Relaxed structures: GeSi7

In GeSi7, one Si atom in 28 (next to 6 Si) was replaced by B, Al or As. All runs used one cell of 32 atoms, in which the atoms and the lattice relaxed.

GeSi7 (R-3m), relaxed in r2SCAN (VASP):
{"group": "R-3m", "cell": {"a": 4.906, "c": 24.817}, "sites": [["Ge", "3a", 0, 0, 0], ["Si", "3b", 0, 0, 0.5], ["Si", "18h", 0.0004, 0.5002, 0.7527]]}

GeSi7 (R-3m), relaxed in PBEsol (GPAW):
{"group": "R-3m", "cell": {"a": 4.924, "c": 24.928}, "sites": [["Ge", "3a", 0, 0, 0], ["Si", "3b", 0, 0, 0.5], ["Si", "18h", 0.0006, 0.5003, 0.7528]]}

B substituting for Si (next to 6 Si) in GeSi7 (R-3m), 1 in 28, relaxed in r2SCAN (VASP):
{"group": "R-3m", "cell": {"a": 9.782, "c": 24.42}, "sites": [["B", "3a", 0, 0, 0], ["Ge", "3b", 0, 0, 0.5], ["Ge", "9d", 0, 0.5, 0.5], ["Si", "9e", 0, 0.5, 0], ["Si", "18h", 0.0818, 0.1636, 0.9298], ["Si", "18h", 0.0831, 0.1663, 0.4143], ["Si", "36i", 0.0011, 0.2558, 0.7477]]}

B substituting for Si (next to 6 Si) in GeSi7 (R-3m), 1 in 28, relaxed in PBEsol (GPAW):
{"group": "R-3m", "cell": {"a": 9.819, "c": 24.506}, "sites": [["B", "3b", 0, 0, 0.5], ["Ge", "3a", 0, 0, 0], ["Ge", "9e", 0, 0.5, 0], ["Si", "9d", 0, 0.5, 0.5], ["Si", "18h", 0.082, 0.1641, 0.4305], ["Si", "18h", 0.0831, 0.1662, 0.9142], ["Si", "36i", 0.0012, 0.2557, 0.2476]]}

Al substituting for Si (next to 6 Si) in GeSi7 (R-3m), 1 in 28, relaxed in r2SCAN (VASP):
{"group": "R-3m", "cell": {"a": 9.816, "c": 25.012}, "sites": [["Al", "3b", 0, 0, 0.5], ["Ge", "3a", 0, 0, 0], ["Ge", "9e", 0, 0.5, 0], ["Si", "9d", 0, 0.5, 0.5], ["Si", "18h", 0.0826, 0.1653, 0.4147], ["Si", "18h", 0.0836, 0.1672, 0.9142], ["Si", "36i", 0.0007, 0.2495, 0.2466]]}

Al substituting for Si (next to 6 Si) in GeSi7 (R-3m), 1 in 28, relaxed in PBEsol (GPAW):
{"group": "R-3m", "cell": {"a": 9.846, "c": 25.139}, "sites": [["Al", "3a", 0, 0, 0], ["Ge", "3b", 0, 0, 0.5], ["Ge", "9d", 0, 0.5, 0.5], ["Si", "9e", 0, 0.5, 0], ["Si", "18h", 0.0827, 0.1654, 0.915], ["Si", "18h", 0.0835, 0.167, 0.414], ["Si", "36i", 0.0007, 0.2496, 0.7466]]}

As substituting for Si (next to 6 Si) in GeSi7 (R-3m), 1 in 28, relaxed in r2SCAN (VASP):
{"group": "R-3m", "cell": {"a": 9.801, "c": 25.037}, "sites": [["As", "3b", 0, 0, 0.5], ["Ge", "3a", 0, 0, 0], ["Ge", "9e", 0, 0.5, 0], ["Si", "9d", 0, 0.5, 0.5], ["Si", "18h", 0.0832, 0.1663, 0.4156], ["Si", "18h", 0.0834, 0.1669, 0.9142], ["Si", "36i", 0.0008, 0.2506, 0.2467]]}

As substituting for Si (next to 6 Si) in GeSi7 (R-3m), 1 in 28, relaxed in PBEsol (GPAW):
{"group": "R-3m", "cell": {"a": 9.835, "c": 25.146}, "sites": [["As", "3b", 0, 0, 0.5], ["Ge", "3a", 0, 0, 0], ["Ge", "9e", 0, 0.5, 0], ["Si", "9d", 0, 0.5, 0.5], ["Si", "18h", 0.0831, 0.1663, 0.4158], ["Si", "18h", 0.0834, 0.1667, 0.9141], ["Si", "36i", 0.0008, 0.2506, 0.2467]]}
